Relaxed structures: Zr2MnCu

Films of Zr2MnCu with (110) faces were cut to different thicknesses. Each has the bulk's composition, and bare surfaces. The in-plane lattice was held at the bulk's, and all atoms relaxed.

The (110) surface of Zr2MnCu (P4/mmm), 4.5 Å film, spin-polarized, relaxed in r2SCAN:
8
Lattice="6.4211 0 0 0 4.559 0 0 0 15.2508" pbc="T T F"
Zr 1.578 2.28 6.338
Zr 4.843 2.28 6.338
Mn 0 0 6.812
Cu 3.211 0 6.784
Mn 0 2.28 8.439
Cu 3.211 2.28 8.467
Zr 1.578 0 8.913
Zr 4.843 0 8.913

The (110) surface of Zr2MnCu (P4/mmm), 4.5 Å film, spin-polarized, relaxed in PBEsol:
8
Lattice="6.3875 0 0 0 4.5017 0 0 0 15.2508" pbc="T T F"
Zr 1.475 2.251 6.458
Zr 4.913 2.251 6.458
Mn 0 0 6.799
Cu 3.194 0 6.797
Mn 0 2.251 8.452
Cu 3.194 2.251 8.454
Zr 1.475 0 8.793
Zr 4.913 0 8.793

The (110) surface of Zr2MnCu (P4/mmm), 6.8 Å film, relaxed in r2SCAN:
12
Lattice="6.4211 0 0 0 4.559 0 0 0 17.5017" pbc="T T F"
Zr 1.468 2.28 6.454
Zr 4.953 2.28 6.454
Cu 3.211 0 6.641
Mn 0 0 6.698
Zr 1.511 0 8.751
Zr 4.91 0 8.751
Mn 0 2.28 8.751
Cu 3.211 2.28 8.751
Mn 0 0 10.804
Cu 3.211 0 10.86
Zr 1.468 2.28 11.048
Zr 4.953 2.28 11.048

The (110) surface of Zr2MnCu (P4/mmm), 6.8 Å film, relaxed in PBEsol:
12
Lattice="6.3875 0 0 0 4.5017 0 0 0 17.5017" pbc="T T F"
Zr 1.463 2.251 6.483
Zr 4.925 2.251 6.483
Mn 0 0 6.719
Cu 3.194 0 6.654
Zr 1.507 0 8.751
Zr 4.88 0 8.751
Mn 0 2.251 8.751
Cu 3.194 2.251 8.751
Mn 0 0 10.782
Cu 3.194 0 10.847
Zr 1.463 2.251 11.019
Zr 4.925 2.251 11.019

The (110) surface of Zr2MnCu (P4/mmm), 9.0 Å film, relaxed in r2SCAN:
16
Lattice="6.4211 0 0 0 4.559 0 0 0 19.7525" pbc="T T F"
Zr 1.463 2.28 6.421
Zr 4.958 2.28 6.421
Mn 0 0 6.724
Cu 3.211 0 6.655
Cu 3.211 2.28 8.514
Zr 1.522 0 8.745
Zr 4.899 0 8.745
Mn 0 2.28 8.684
Zr 1.522 2.28 11.007
Zr 4.899 2.28 11.007
Mn 0 0 11.068
Cu 3.211 0 11.239
Mn 0 2.28 13.028
Cu 3.211 2.28 13.098
Zr 1.463 0 13.332
Zr 4.958 0 13.332

The (110) surface of Zr2MnCu (P4/mmm), 9.0 Å film, relaxed in PBEsol:
16
Lattice="6.3875 0 0 0 4.5017 0 0 0 19.7525" pbc="T T F"
Zr 1.454 2.251 6.471
Zr 4.933 2.251 6.471
Cu 3.194 0 6.685
Mn 0 0 6.759
Cu 3.194 2.251 8.552
Mn 0 2.251 8.693
Zr 1.518 0 8.764
Zr 4.869 0 8.764
Zr 1.518 2.251 10.988
Zr 4.869 2.251 10.988
Mn 0 0 11.06
Cu 3.194 0 11.2
Mn 0 2.251 12.993
Cu 3.194 2.251 13.068
Zr 1.454 0 13.281
Zr 4.933 0 13.281
